Relaxed structures: Hf3GeN2

One point defect at a time was put into Hf3GeN2: Hf vacancy (6-fold site); Hf interstitial. The perfect cell has 48 atoms. Its lattice was held, and the atoms relaxed.

Hf3GeN2 (P63/mmc), relaxed in PBEsol:
{"group": "P6_3/mmc", "cell": {"a": 3.163, "c": 18.937}, "sites": [["Ge", "2b", 0, 0, 0.25], ["Hf", "2a", 0, 0, 0], ["Hf", "4f", "1/3", "2/3", 0.1374], ["N", "4f", "1/3", "2/3", 0.5682]]}

A neutral Hf vacancy (6-fold site) in Hf3GeN2 (P63/mmc), 48-atom cell, relaxed in r2SCAN:
{"group": "P-3m1", "cell": {"a": 6.366, "c": 19.028}, "sites": [["Ge", "2c", 0, 0, 0.2479], ["Ge", "6i", 0.0092, 0.5046, 0.2479], ["Hf", "1b", 0, 0, 0.5], ["Hf", "2d", "1/3", "2/3", 0.6404], ["Hf", "2d", "1/3", "2/3", 0.8589], ["Hf", "3e", 0, 0.5, 0], ["Hf", "3f", 0, 0.5, 0.5], ["Hf", "6i", 0.1624, 0.3247, 0.1335], ["Hf", "6i", 0.166, 0.3321, 0.3615], ["N", "2d", "1/3", "2/3", 0.0662], ["N", "2d", "1/3", "2/3", 0.4322], ["N", "6i", 0.1673, 0.3346, 0.5675], ["N", "6i", 0.1746, 0.3493, 0.929]]}

A neutral Hf vacancy (6-fold site) in Hf3GeN2 (P63/mmc), 48-atom cell, relaxed in PBEsol:
{"group": "P-3m1", "cell": {"a": 6.325, "c": 18.937}, "sites": [["Ge", "2c", 0, 0, 0.248], ["Ge", "6i", 0.0085, 0.5043, 0.248], ["Hf", "1b", 0, 0, 0.5], ["Hf", "2d", "1/3", "2/3", 0.6396], ["Hf", "2d", "1/3", "2/3", 0.8596], ["Hf", "3e", 0, 0.5, 0], ["Hf", "3f", 0, 0.5, 0.5], ["Hf", "6i", 0.1631, 0.3263, 0.1329], ["Hf", "6i", 0.1662, 0.3325, 0.3621], ["N", "2d", "1/3", "2/3", 0.0669], ["N", "2d", "1/3", "2/3", 0.4313], ["N", "6i", 0.1672, 0.3345, 0.5684], ["N", "6i", 0.1733, 0.3467, 0.929]]}

A neutral Hf interstitial in Hf3GeN2 (P63/mmc), 48-atom cell, relaxed in r2SCAN:
49
Lattice="6.3655 0 0 -3.1828 5.5127 0 0 0 19.0277" pbc="T T T"
Hf 0.061 0.05 0.055
Hf 3.253 0.041 0.055
Hf -1.518 2.802 0.055
Hf 1.65 2.807 0.082
N 1.654 0.96 1.329
N 4.841 0.965 1.336
N 0.054 3.729 1.334
N 3.252 3.727 1.329
Hf 0.067 1.887 2.643
Hf 3.241 1.889 2.643
Hf 1.656 4.638 2.643
Hf -1.531 4.644 2.656
Ge 0.047 0.058 4.729
Ge 3.26 0.051 4.729
Ge -1.523 2.791 4.729
Ge 1.657 2.803 4.729
Hf 0.067 1.887 6.815
Hf 3.241 1.889 6.814
Hf -1.531 4.644 6.801
Hf 1.656 4.638 6.815
N 1.654 0.96 8.128
N 4.841 0.965 8.121
N 0.054 3.729 8.123
N 3.252 3.727 8.128
Hf 0.061 0.05 9.402
Hf 3.253 0.041 9.402
Hf -1.518 2.802 9.402
Hf 1.65 2.807 9.375
N 3.238 1.89 10.632
N 0.045 1.9 10.674
N -1.482 4.616 10.651
N 1.633 4.652 10.674
Hf 1.647 0.954 11.914
Hf 3.254 3.737 11.914
Hf 4.771 1.005 12.089
Hf 0.1 3.702 12.068
Ge 0.097 1.471 14.242
Hf 2.412 2.367 14.242
Ge -1.619 3.237 14.242
Ge 2.03 4.821 14.242
Ge -0.356 5.424 14.242
Hf 4.771 1.005 16.396
Hf 0.1 3.702 16.417
Hf 1.647 0.954 16.571
Hf 3.254 3.737 16.571
N 0.045 1.9 17.811
N -1.482 4.616 17.834
N 1.633 4.652 17.811
N 3.238 1.89 17.852

A neutral Hf interstitial in Hf3GeN2 (P63/mmc), 48-atom cell, relaxed in PBEsol:
49
Lattice="6.3254 0 0 -3.1627 5.4779 0 0 0 18.937" pbc="T T T"
Hf 0.06 0.05 0.051
Hf 3.231 0.042 0.054
Hf -1.511 2.785 0.054
Hf 1.637 2.791 0.07
N 1.642 0.957 1.334
N 4.81 0.959 1.34
N 0.054 3.705 1.338
N 3.228 3.704 1.334
Hf 0.065 1.876 2.618
Hf 3.22 1.877 2.619
Hf -1.523 4.615 2.631
Hf 1.644 4.61 2.618
Ge 0.049 0.056 4.706
Ge 3.236 0.052 4.706
Ge -1.517 2.776 4.706
Ge 1.645 2.786 4.706
Hf 0.065 1.876 6.794
Hf 3.22 1.877 6.793
Hf -1.523 4.615 6.781
Hf 1.644 4.61 6.794
N 1.642 0.957 8.079
N 4.81 0.959 8.072
N 0.054 3.705 8.074
N 3.228 3.704 8.079
Hf 1.637 2.791 9.342
Hf 0.06 0.05 9.361
Hf 3.231 0.042 9.358
Hf -1.511 2.785 9.358
N 0.037 1.887 10.646
N 3.219 1.878 10.607
N -1.471 4.586 10.622
N 1.62 4.629 10.646
Hf 1.636 0.948 11.854
Hf 3.233 3.714 11.854
Hf 4.744 0.997 12.021
Hf 0.1 3.678 12.004
Ge 0.106 1.448 14.175
Hf 2.403 2.349 14.175
Ge -1.602 3.214 14.175
Ge 2.036 4.789 14.175
Ge -0.347 5.385 14.175
Hf 4.744 0.997 16.328
Hf 0.1 3.678 16.345
Hf 1.636 0.948 16.495
Hf 3.233 3.714 16.495
N 0.037 1.887 17.703
N 3.219 1.878 17.742
N -1.471 4.586 17.727
N 1.62 4.629 17.703
